Relaxed structures: CoCu3Sn4

Films of CoCu3Sn4 with (10-10) faces were cut to different thicknesses. Each has the bulk's composition, and bare surfaces. The in-plane lattice was held at the bulk's, and all atoms relaxed.

The (10-10) surface of CoCu3Sn4 (P-3m1), 3.5 Å film, relaxed in PBEsol (Quantum ESPRESSO):
8
Lattice="4.0139 0 0 0 10.1732 0 0 0 15.3168" pbc="T T F"
Sn 0 9.025 6.479
Sn 0 3.763 7.018
Cu 2.007 7.7 7.515
Cu 2.007 0 7.658
Co 2.007 5.087 7.658
Cu 2.007 2.473 7.802
Sn 0 6.41 8.299
Sn 0 1.149 8.838

The (10-10) surface of CoCu3Sn4 (P-3m1), 7.0 Å film, relaxed in PBEsol (Quantum ESPRESSO):
16
Lattice="4.0139 0 0 0 10.1732 0 0 0 18.792" pbc="T T F"
Sn 0 3.905 6.748
Sn 0 8.751 6.656
Cu 2.007 2.497 7.619
Co 2.007 5.013 7.712
Cu 2.007 10.076 7.696
Cu 2.007 7.546 7.767
Sn 0 1.227 8.66
Sn 0 6.246 8.781
Sn 2.007 3.927 10.011
Sn 2.007 8.946 10.132
Cu 0 2.627 11.025
Cu 0 0.097 11.096
Co 0 5.16 11.08
Cu 0 7.676 11.173
Sn 2.007 6.269 12.044
Sn 2.007 1.422 12.136

The (10-10) surface of CoCu3Sn4 (P-3m1), 10.4 Å film, relaxed in PBEsol (Quantum ESPRESSO):
24
Lattice="4.0139 0 0 0 10.1732 0 0 0 22.2672" pbc="T T F"
Sn 0 8.743 6.577
Sn 0 3.945 6.725
Cu 2.007 2.51 7.649
Cu 2.007 10.099 7.635
Co 2.007 5.067 7.673
Cu 2.007 7.547 7.721
Sn 0 1.19 8.698
Sn 0 6.291 8.844
Sn 2.007 3.958 9.952
Sn 2.007 8.888 10.003
Cu 0 2.566 11.033
Cu 0 0 11.134
Co 0 5.087 11.134
Cu 0 7.607 11.234
Sn 2.007 1.285 12.264
Sn 2.007 6.215 12.315
Sn 0 3.883 13.423
Sn 0 8.984 13.569
Cu 2.007 2.627 14.546
Cu 2.007 0.074 14.632
Co 2.007 5.106 14.594
Cu 2.007 7.664 14.618
Sn 0 6.229 15.542
Sn 0 1.43 15.69
